Relaxed structures: Ta3WC3

One point defect at a time was put into Ta3WC3: Ta vacancy (site 2 of 3); W interstitial; O interstitial. The perfect cell has 28 atoms. Its lattice was held, and the atoms relaxed.

A neutral Ta vacancy (site 2 of 3) in Ta3WC3 (R3m), 28-atom cell, relaxed in r2SCAN:
{"group": "R3m", "cell": {"a": 6.173, "c": 30.567}, "sites": [["C", "3a", 0, 0, 0.0043], ["C", "3a", 0, 0, 0.4963], ["C", "3a", 0, 0, 0.5833], ["C", "9b", 0.0034, 0.5017, 0.5831], ["C", "9b", 0.0037, 0.5019, 0.0022], ["C", "9b", 0.1684, 0.3368, 0.831], ["Ta", "3a", 0, 0, 0.1216], ["Ta", "3a", 0, 0, 0.2898], ["Ta", "9b", 0.0044, 0.5022, 0.2968], ["Ta", "9b", 0.1688, 0.3375, 0.4568], ["Ta", "9b", 0.1727, 0.3453, 0.0428], ["W", "3a", 0, 0, 0.8754], ["W", "9b", 0.1668, 0.3337, 0.207]]}

A neutral Ta vacancy (site 2 of 3) in Ta3WC3 (R3m), 28-atom cell, relaxed in PBEsol:
{"group": "R3m", "cell": {"a": 6.146, "c": 30.402}, "sites": [["C", "3a", 0, 0, 0.0036], ["C", "3a", 0, 0, 0.4957], ["C", "3a", 0, 0, 0.9169], ["C", "9b", 0.0027, 0.5013, 0.0022], ["C", "9b", 0.1677, 0.3354, 0.8306], ["C", "9b", 0.1681, 0.3361, 0.2504], ["Ta", "3a", 0, 0, 0.2097], ["Ta", "3a", 0, 0, 0.3781], ["Ta", "9b", 0.0035, 0.5017, 0.3766], ["Ta", "9b", 0.0103, 0.5052, 0.7906], ["Ta", "9b", 0.1686, 0.3372, 0.5369], ["W", "3a", 0, 0, 0.6249], ["W", "9b", 0.0007, 0.5003, 0.6264]]}

A neutral W interstitial in Ta3WC3 (R3m), 28-atom cell, relaxed in r2SCAN:
{"group": "R3m", "cell": {"a": 6.173, "c": 30.567}, "sites": [["C", "3a", 0, 0, 0.082], ["C", "3a", 0, 0, 0.4951], ["C", "3a", 0, 0, 0.9988], ["C", "9b", 0.168, 0.3361, 0.4166], ["C", "9b", 0.1692, 0.3383, 0.8333], ["C", "9b", 0.1775, 0.3551, 0.3342], ["Ta", "3a", 0, 0, 0.2082], ["Ta", "3a", 0, 0, 0.6217], ["Ta", "3a", 0, 0, 0.7942], ["Ta", "9b", 0.0035, 0.5018, 0.7921], ["Ta", "9b", 0.0214, 0.5107, 0.2046], ["Ta", "9b", 0.1849, 0.3699, 0.9636], ["W", "3a", 0, 0, 0.3771], ["W", "3a", 0, 0, 0.921], ["W", "9b", 0.0016, 0.5008, 0.3752]]}

A neutral W interstitial in Ta3WC3 (R3m), 28-atom cell, relaxed in PBEsol:
{"group": "R3m", "cell": {"a": 6.146, "c": 30.402}, "sites": [["C", "3a", 0, 0, 0.0015], ["C", "3a", 0, 0, 0.5049], ["C", "3a", 0, 0, 0.9182], ["C", "9b", 0.0031, 0.5015, 0.9168], ["C", "9b", 0.0048, 0.5024, 0.4998], ["C", "9b", 0.0205, 0.5103, 0.9988], ["Ta", "3a", 0, 0, 0.2061], ["Ta", "3a", 0, 0, 0.378], ["Ta", "3a", 0, 0, 0.7917], ["Ta", "9b", 0.0364, 0.5182, 0.3698], ["Ta", "9b", 0.1686, 0.3372, 0.5414], ["Ta", "9b", 0.1776, 0.3553, 0.1289], ["W", "3a", 0, 0, 0.0792], ["W", "3a", 0, 0, 0.6229], ["W", "9b", 0.167, 0.3341, 0.9581]]}

A neutral O interstitial in Ta3WC3 (R3m), 28-atom cell, relaxed in r2SCAN:
{"group": "R3m", "cell": {"a": 6.173, "c": 30.567}, "sites": [["C", "3a", 0, 0, 0.0834], ["C", "3a", 0, 0, 0.5], ["C", "3a", 0, 0, 0.9995], ["C", "9b", 0.002, 0.501, 0.5026], ["C", "9b", 0.003, 0.5015, 0.998], ["C", "9b", 0.1669, 0.3338, 0.4166], ["O", "3a", 0, 0, 0.9142], ["Ta", "3a", 0, 0, 0.2112], ["Ta", "3a", 0, 0, 0.6229], ["Ta", "3a", 0, 0, 0.7937], ["Ta", "9b", 0.0019, 0.5009, 0.6235], ["Ta", "9b", 0.0128, 0.5064, 0.2092], ["Ta", "9b", 0.1673, 0.3346, 0.1281], ["W", "3a", 0, 0, 0.375], ["W", "9b", 0.0005, 0.5003, 0.3744]]}

A neutral O interstitial in Ta3WC3 (R3m), 28-atom cell, relaxed in PBEsol:
{"group": "R3m", "cell": {"a": 6.146, "c": 30.402}, "sites": [["C", "3a", 0, 0, 0.0003], ["C", "3a", 0, 0, 0.4997], ["C", "3a", 0, 0, 0.9169], ["C", "9b", 0.0005, 0.5003, 0.9169], ["C", "9b", 0.1673, 0.3346, 0.8306], ["C", "9b", 0.1678, 0.3356, 0.3352], ["O", "3a", 0, 0, 0.0851], ["Ta", "3a", 0, 0, 0.2063], ["Ta", "3a", 0, 0, 0.3769], ["Ta", "3a", 0, 0, 0.7892], ["Ta", "9b", 0.001, 0.5005, 0.2056], ["Ta", "9b", 0.1677, 0.3353, 0.7096], ["Ta", "9b", 0.1723, 0.3445, 0.1244], ["W", "3a", 0, 0, 0.6252], ["W", "9b", 0.1672, 0.3343, 0.959]]}
